Relaxed structures from a DFT study of interstitial Al in BaTiO3 (R3m)

They can include metastable forms and reference structures, such as a clean host or a free molecule. Learned potentials proposed many of the starting structures, and made any amorphous part.

A periodic cell (AlBa12O36Ti12, charge +3), relaxed in r2SCAN:
61
Lattice="-5.6797 6.5584 -4.6628 2.8399 8.198 4.6628 5.6797 6.5584 -4.6628" pbc="T T T"
O -1.419 12.228 -6.978
O -2.846 9.736 -6.887
O 2.854 9.831 -6.932
O 1.411 12.249 -6.944
O -0.01 14.643 -6.865
Ti 0.014 13.06 -5.912
O -2.852 6.49 -4.551
O 2.847 6.517 -4.586
O -1.406 8.989 -4.587
O 1.406 9.02 -4.62
O 4.264 9.056 -4.572
O -0.02 11.408 -4.603
Ba 2.837 11.487 -4.646
O 1.449 13.848 -4.577
O -1.465 13.852 -4.571
O 2.792 16.312 -4.574
O -4.277 9.026 -4.546
Ba -0.019 15.948 -4.371
Ti -0.006 9.804 -3.638
Ti 5.673 9.867 -3.635
Ti 2.829 14.76 -3.565
Ti -2.866 4.98 -3.511
Ti 2.823 5.065 -3.457
Ba 5.683 13.489 -2.613
Ba 2.804 17.998 -2.363
O -1.405 5.736 -2.295
O 1.418 5.709 -2.336
Ba -2.878 8.222 -2.312
O 0.013 8.163 -2.295
Ba 2.868 8.242 -2.309
O -1.499 10.656 -2.271
O 1.487 10.658 -2.27
O -2.889 13.074 -2.255
Ba -0.008 13.066 -2.306
O 2.891 13.079 -2.27
O 4.279 15.623 -2.29
O -1.407 15.527 -2.204
O 1.407 15.516 -2.232
O 4.419 10.73 -2.136
O 6.939 10.725 -2.131
Ti -0.057 6.605 -1.294
Ti 5.665 16.486 -1.251
Ti -2.754 11.54 -1.213
Ti 2.732 11.54 -1.206
Ti -0.009 16.407 -1.186
Al 5.675 11.47 -1.087
Ba 2.817 4.919 0.012
O -1.429 7.396 -0.016
O 1.446 7.413 0.006
Ba -0.01 9.883 -0.044
O 4.413 12.2 -0.048
O 6.943 12.185 -0.045
O -1.454 12.283 0.048
O 1.452 12.283 0.035
Ba 2.844 14.756 -0.032
Ba 8.495 14.775 -0.017
O 0.005 4.9 0.059
O 2.884 9.778 0.085
Ti 2.824 8.209 1.079
Ba 2.873 11.46 2.3
O 1.403 9.074 2.385

A periodic cell (AlBa12O36Ti12, charge +3), relaxed in r2SCAN:
61
Lattice="-5.6797 6.5584 -4.6628 2.8399 8.198 4.6628 5.6797 6.5584 -4.6628" pbc="T T T"
O -2.744 9.816 -6.967
Ba 0.066 9.843 -6.973
O 1.357 12.338 -6.888
O 2.985 9.93 -6.804
Ti -0.055 13.051 -5.91
O 4.26 9.185 -4.753
Ba -2.833 11.435 -4.682
Ba 0.058 16.364 -4.699
O -2.786 6.533 -4.569
O 2.893 6.596 -4.632
O -1.428 9 -4.589
O 1.348 9.078 -4.557
O -0.097 11.496 -4.606
O 1.398 14.024 -4.564
O 4.198 13.968 -4.566
O 2.836 16.416 -4.597
O 1.441 18.89 -4.625
Ba 2.436 11.715 -4.369
Ti 2.874 14.82 -3.582
Ti -0.027 9.763 -3.543
Ti 5.822 9.751 -3.449
Ba 2.856 8.233 -2.373
Ba 5.673 13.072 -2.367
O 1.39 5.749 -2.281
O 4.262 5.764 -2.311
Ba -2.82 8.135 -2.292
O -0.041 8.151 -2.28
O 5.638 8.216 -2.348
O 4.205 10.681 -2.291
O 7.083 10.653 -2.336
O -2.828 13.075 -2.284
Ba -0.009 13.126 -2.312
O -1.348 15.521 -2.299
O 4.302 15.634 -2.271
O -1.468 10.651 -2.249
O 1.397 10.671 -2.222
O 2.827 13.104 -2.204
O 1.445 15.598 -2.222
O -1.434 5.562 -2.136
Ti 0.144 6.591 -1.214
Ti -2.764 11.479 -1.23
Ti 2.874 11.459 -1.25
Ti 5.731 16.241 -1.225
Ti 0.126 16.351 -1.203
Al -1.417 4.09 -1.111
O -0.16 4.832 -0.079
O 1.395 2.468 0.041
O 1.406 7.317 0.033
O 4.216 7.372 0.022
O 2.861 9.75 0.038
Ba 0.043 9.824 0.005
O 4.359 12.308 0.032
Ba 2.898 14.711 0.009
Ba -2.782 14.755 -0.029
O -1.374 12.285 0.071
O 1.428 12.293 0.115
Ti 0.05 13.093 1.049
Ti 2.916 8.136 1.085
Ti 5.795 13.065 1.076
Ba 3.233 11.257 2.06
O 1.413 9.022 2.372

A periodic cell (AlBa26O78Ti26, charge +3), relaxed in r2SCAN:
131
Lattice="-2.8399 11.4772 -4.6628 -8.5196 -1.6396 -9.3255 -5.6797 6.5584 9.3255" pbc="T T T"
O -9.974 9.037 -11.544
O -9.937 3.914 -11.412
Ti -11.358 9.765 -10.534
O -8.678 3.194 -9.33
Ba -8.508 8.195 -9.3
O -10.017 5.767 -9.188
O -11.356 8.228 -9.237
O -12.797 10.684 -9.231
O -9.906 10.688 -9.234
O -7.111 10.666 -9.207
O -14.193 13.09 -9.195
Ti -11.351 6.616 -8.195
Ti -8.523 11.474 -8.245
Ti -8.382 1.554 -8.06
Ba -8.54 4.904 -6.975
Ba -5.672 9.804 -6.979
Ba -11.343 9.856 -6.975
O -8.544 0.018 -6.95
O -9.991 2.487 -6.863
O -7.121 2.469 -6.94
O -5.681 4.862 -6.861
O -12.789 7.421 -6.902
O -9.921 7.411 -6.894
O -7.125 7.368 -6.885
O -8.493 9.814 -6.89
O -12.742 12.297 -6.874
O -9.935 12.308 -6.884
O -11.389 4.917 -6.827
Ti -5.63 3.281 -5.858
Ti -8.503 8.2 -5.911
Ti -11.332 13.113 -5.904
Ti -11.344 3.256 -5.813
Ba -11.301 6.53 -4.671
Ba -8.488 11.477 -4.652
Ba -8.512 1.639 -4.618
O -5.679 1.616 -4.566
O -7.106 4.095 -4.551
O -8.507 6.519 -4.56
Ba -5.671 6.542 -4.643
O -12.687 9.033 -4.602
O -9.912 9.04 -4.563
O -7.045 9.052 -4.564
Ba -14.163 11.457 -4.639
O -11.323 11.45 -4.552
O -5.637 11.525 -4.575
O -15.603 13.937 -4.55
Ba -16.999 16.381 -4.646
O -9.908 4.104 -4.535
O -4.219 4.071 -4.526
O -4.276 9.035 -4.543
O -12.808 13.932 -4.534
O -9.933 13.932 -4.541
Ti -8.492 4.907 -3.568
Ti -2.804 4.896 -3.581
Ti -11.269 9.863 -3.583
Ti -14.181 14.742 -3.57
Ti -5.655 9.762 -3.535
Ba -13.825 7.985 -2.602
Ba -11.329 3.255 -2.295
Ba -5.65 3.283 -2.277
Ba -8.514 8.196 -2.326
O -5.688 8.216 -2.251
Ba -2.826 8.159 -2.283
Ba -11.345 13.111 -2.301
Ba -5.68 13.144 -2.313
O -4.193 0.889 -2.232
O -8.489 3.243 -2.213
O -12.688 5.708 -2.21
O -9.913 5.723 -2.205
O -7.078 5.769 -2.234
O -4.309 5.772 -2.167
O -11.288 8.13 -2.22
O -12.802 10.647 -2.224
O -9.915 10.663 -2.232
O -7.122 10.692 -2.232
O -4.225 10.683 -2.23
O -14.233 13.035 -2.224
O -8.536 13.094 -2.219
O -12.767 15.562 -2.204
O -2.678 3.362 -2.082
Ti -2.807 1.496 -1.172
Ti -11.262 6.504 -1.213
Ti -5.725 6.561 -1.235
Ti -14.066 11.519 -1.169
Ti -8.498 11.46 -1.235
Al -1.406 4.089 -1.046
O -1.415 2.637 -0.003
Ba -8.502 4.899 0.035
Ba -11.338 9.81 0.016
Ba -5.683 9.847 0.008
Ba -8.512 14.728 0.023
O -4.311 2.515 0.144
O -11.341 4.88 0.123
O -5.764 4.919 0.146
O -12.811 7.395 0.117
O -9.915 7.373 0.123
O -7.137 7.41 0.098
O -4.282 7.473 0.144
O -8.531 9.812 0.101
O -12.805 12.233 0.1
O -9.987 12.29 0.124
O -7.077 12.312 0.1
O -11.375 14.683 0.132
Ba -3.245 5.149 0.356
Ti -5.729 3.224 1.14
Ti -8.505 8.197 1.093
Ti -11.308 13.122 1.145
Ti -5.659 13.102 1.091
Ba -8.505 11.467 2.337
Ba -11.319 6.529 2.367
Ba -5.731 6.581 2.403
O -7.075 9.035 2.426
O -5.681 11.454 2.425
O -9.925 13.914 2.448
O -7.145 4.086 2.468
O -4.267 4.125 2.507
O -8.516 6.519 2.456
O -9.975 9.025 2.452
O -7.128 13.934 2.462
O -8.52 16.349 2.451
Ti -8.526 4.907 3.436
Ti -5.659 9.846 3.383
Ti -8.479 14.752 3.439
O -5.644 8.104 4.729
Ba -8.49 8.174 4.691
O -7.065 5.712 4.785
O -4.267 5.707 4.812
O -7.092 10.649 4.783
O -8.486 13.064 4.822
Ti -5.659 6.478 5.763
O -7.091 7.395 7.102

A periodic cell (AlBa12O36Ti12, charge +3), relaxed in HSE06:
61
Lattice="-5.6797 6.5584 -4.6628 2.8399 8.198 4.6628 5.6797 6.5584 -4.6628" pbc="T T T"
Ba 0.073 9.843 -6.996
O -2.751 9.791 -6.944
O 1.327 12.353 -6.856
O 2.997 9.923 -6.777
Ti -0.078 13.062 -5.96
O 4.278 9.181 -4.722
Ba -2.832 11.43 -4.705
Ba 0.057 16.362 -4.714
O 2.9 6.591 -4.628
O -1.429 9.006 -4.575
O -0.102 11.484 -4.584
O 2.829 16.411 -4.584
O 1.431 18.903 -4.607
O -2.769 6.508 -4.544
O 1.322 9.092 -4.534
O 1.41 14.038 -4.536
O 4.178 13.986 -4.543
Ba 2.408 11.734 -4.385
Ti -0.051 9.768 -3.599
Ti 2.867 14.837 -3.619
Ti 5.84 9.734 -3.467
Ba 2.854 8.255 -2.405
Ba 5.658 13.058 -2.397
O 1.382 5.767 -2.27
O 4.262 5.771 -2.296
Ba -2.807 8.12 -2.309
O -0.046 8.132 -2.265
O 5.632 8.213 -2.333
O 4.189 10.69 -2.251
O 7.087 10.652 -2.32
O -2.827 13.056 -2.266
Ba -0.024 13.137 -2.318
O -1.325 15.537 -2.272
O 4.329 15.654 -2.259
O -1.484 10.654 -2.23
O 1.41 10.688 -2.212
O 2.825 13.085 -2.196
O 1.45 15.603 -2.202
O -1.425 5.562 -2.106
Ti 0.151 6.589 -1.252
Ti -2.774 11.474 -1.281
Ti 2.857 11.464 -1.288
Ti 5.752 16.235 -1.261
Ti 0.13 16.351 -1.261
Al -1.404 4.088 -1.081
O -0.14 4.823 -0.052
Ba -2.76 14.744 -0.05
O 1.411 7.315 0.042
O 4.201 7.373 0.041
Ba 0.037 9.82 -0.024
Ba 2.904 14.718 -0.016
O 1.388 2.466 0.085
O 2.859 9.726 0.065
O -1.349 12.285 0.094
O 1.435 12.289 0.135
O 4.376 12.322 0.059
Ti 2.894 8.122 1.027
Ti 0.069 13.079 1.021
Ti 5.794 13.085 1.019
Ba 3.241 11.251 2.043
O 1.408 9.018 2.384

A periodic cell (AlBa12O36Ti12, charge +2, net moment 1 μB), relaxed in HSE06:
61
Lattice="-5.6797 6.5584 -4.6628 2.8399 8.198 4.6628 5.6797 6.5584 -4.6628" pbc="T T T"
O -2.752 9.79 -6.961
Ba 0.081 9.853 -6.985
O 1.336 12.336 -6.853
O -0.047 14.692 -6.928
O 1.486 17.247 -6.91
O 2.974 9.933 -6.819
Ti -0.061 13.119 -5.983
O 4.224 9.197 -4.781
Ba -2.837 11.417 -4.708
Ba 0.068 16.356 -4.722
O -2.777 6.519 -4.564
O 2.908 6.597 -4.632
O -4.26 9.007 -4.63
O -1.43 8.995 -4.574
O 2.838 16.417 -4.562
O 1.447 18.916 -4.601
O 1.329 9.075 -4.532
O -0.107 11.436 -4.536
O 1.4 14.032 -4.518
O 4.173 13.988 -4.537
Ba 2.393 11.733 -4.374
Ti -0.057 9.776 -3.597
Ti 2.865 14.842 -3.607
Ti 5.779 9.774 -3.522
Ba 2.849 8.249 -2.399
Ba 5.663 13.065 -2.394
O 4.241 5.743 -2.295
O 1.38 5.771 -2.275
Ba -2.838 8.131 -2.312
O -0.052 8.131 -2.255
O 4.212 10.682 -2.26
O -2.818 13.097 -2.283
Ba -0.027 13.125 -2.315
O -1.326 15.536 -2.294
O 4.318 15.647 -2.254
O -1.457 10.649 -2.222
O 1.441 10.682 -2.199
O 2.839 13.073 -2.195
O 1.448 15.598 -2.198
O -1.442 5.589 -2.143
Ti -2.813 11.444 -1.301
Ti 2.866 11.461 -1.266
Ti 5.745 16.241 -1.25
Ti 0.145 6.587 -1.245
Ti 0.11 16.355 -1.24
Al -1.438 4.113 -1.131
O -0.177 4.865 -0.108
O 1.409 7.312 0.038
O 4.198 7.351 0.05
Ba 0.035 9.829 -0.012
Ba 2.903 14.714 -0.012
Ba -2.758 14.756 -0.049
O 2.874 9.727 0.065
O -1.334 12.312 0.105
O 1.443 12.296 0.12
O 4.385 12.313 0.059
Ti 2.9 8.098 1.047
Ti 0.057 13.085 1.02
Ti 5.814 13.087 1.039
Ba 3.247 11.245 2.041
O 1.397 9.021 2.382

A periodic cell (AlBa12O36Ti12, charge +3), relaxed in DD-RSH-CAM:
61
Lattice="-5.6797 6.5584 -4.6628 2.8399 8.198 4.6628 5.6797 6.5584 -4.6628" pbc="T T T"
Ba 0.076 9.85 -7
O -2.751 9.779 -6.935
O 3.016 9.916 -6.768
O 1.304 12.363 -6.842
Ti -0.1 13.073 -5.968
O 4.282 9.181 -4.723
Ba -2.834 11.426 -4.712
Ba 0.046 16.368 -4.715
O 2.909 6.592 -4.635
O -1.428 9.008 -4.571
O -0.114 11.477 -4.583
O 2.825 16.417 -4.589
O 1.437 18.907 -4.607
O -2.756 6.489 -4.534
O 1.306 9.1 -4.526
O 4.167 13.996 -4.539
O 1.412 14.055 -4.529
Ba 2.396 11.743 -4.395
Ti -0.062 9.778 -3.602
Ti 2.858 14.848 -3.624
Ti 5.838 9.731 -3.469
Ba 2.839 8.263 -2.409
Ba 5.645 13.058 -2.401
O 1.379 5.772 -2.267
O 4.256 5.773 -2.302
Ba -2.815 8.115 -2.311
O -0.05 8.117 -2.257
O 5.618 8.214 -2.337
O 7.08 10.655 -2.323
O -2.826 13.045 -2.27
Ba -0.031 13.139 -2.323
O -1.301 15.549 -2.257
O 4.344 15.665 -2.256
O -1.49 10.651 -2.231
O 1.421 10.696 -2.208
O 4.184 10.69 -2.244
O 2.827 13.076 -2.194
O 1.467 15.606 -2.201
O -1.417 5.551 -2.091
Ti 0.151 6.582 -1.252
Ti -2.783 11.465 -1.29
Ti 2.849 11.472 -1.292
Ti 5.769 16.233 -1.269
Ti 0.146 16.358 -1.269
Al -1.404 4.085 -1.07
Ba -2.741 14.731 -0.062
O -0.142 4.813 -0.049
O 1.413 7.314 0.044
O 4.198 7.367 0.042
Ba 0.025 9.819 -0.032
Ba 2.905 14.726 -0.02
O 1.383 2.464 0.099
O 2.852 9.71 0.076
O -1.33 12.285 0.099
O 1.45 12.28 0.131
O 4.39 12.335 0.071
Ti 2.879 8.114 1.016
Ti 0.092 13.068 1.017
Ti 5.804 13.1 1.005
Ba 3.245 11.247 2.042
O 1.414 9.008 2.381

A periodic cell (AlBa12O36Ti12, charge +2, net moment 1 μB), relaxed in DD-RSH-CAM:
61
Lattice="-5.6797 6.5584 -4.6628 2.8399 8.198 4.6628 5.6797 6.5584 -4.6628" pbc="T T T"
O -2.751 9.782 -6.955
Ba 0.077 9.857 -6.99
O -0.053 14.684 -6.92
O 1.494 17.253 -6.9
O 1.32 12.341 -6.841
Ti -0.081 13.119 -5.99
O 4.215 9.199 -4.799
Ba -2.838 11.409 -4.711
Ba 0.06 16.359 -4.718
O -2.771 6.505 -4.558
O 2.909 6.594 -4.637
O -4.253 8.998 -4.64
O -1.428 9.001 -4.575
O 2.839 16.42 -4.561
O 1.448 18.921 -4.601
O 1.314 9.08 -4.522
O -0.106 11.429 -4.534
O 1.414 14.043 -4.51
O 4.164 14.003 -4.529
Ba 2.398 11.735 -4.376
Ti -0.07 9.78 -3.597
Ti 2.861 14.855 -3.6
Ti 5.768 9.779 -3.529
Ba 2.84 8.252 -2.402
Ba 5.659 13.062 -2.401
O 4.241 5.746 -2.297
O 1.374 5.779 -2.277
Ba -2.843 8.137 -2.323
O -0.059 8.128 -2.25
O 4.212 10.68 -2.253
O -2.813 13.087 -2.284
Ba -0.023 13.127 -2.316
O -1.313 15.535 -2.285
O -2.696 3.374 -2.161
O -1.458 10.651 -2.218
O 1.453 10.682 -2.19
O 2.847 13.065 -2.183
O 1.451 15.605 -2.193
O 4.326 15.657 -2.249
O -1.446 5.582 -2.143
Ti 0.144 6.585 -1.251
Ti -2.812 11.446 -1.303
Ti 2.864 11.463 -1.27
Ti 5.759 16.236 -1.255
Ti 0.112 16.361 -1.232
Al -1.442 4.112 -1.137
O -0.187 4.869 -0.126
Ba -2.746 14.748 -0.057
O 1.41 7.31 0.037
O 4.195 7.343 0.05
Ba 0.029 9.827 -0.019
Ba 2.891 14.729 -0.014
O 2.868 9.713 0.073
O -1.321 12.309 0.109
O 1.456 12.287 0.116
O 4.394 12.327 0.068
Ti 2.899 8.093 1.039
Ti 0.076 13.074 1.01
Ti 5.822 13.089 1.033
Ba 3.246 11.243 2.052
O 1.396 9.012 2.38
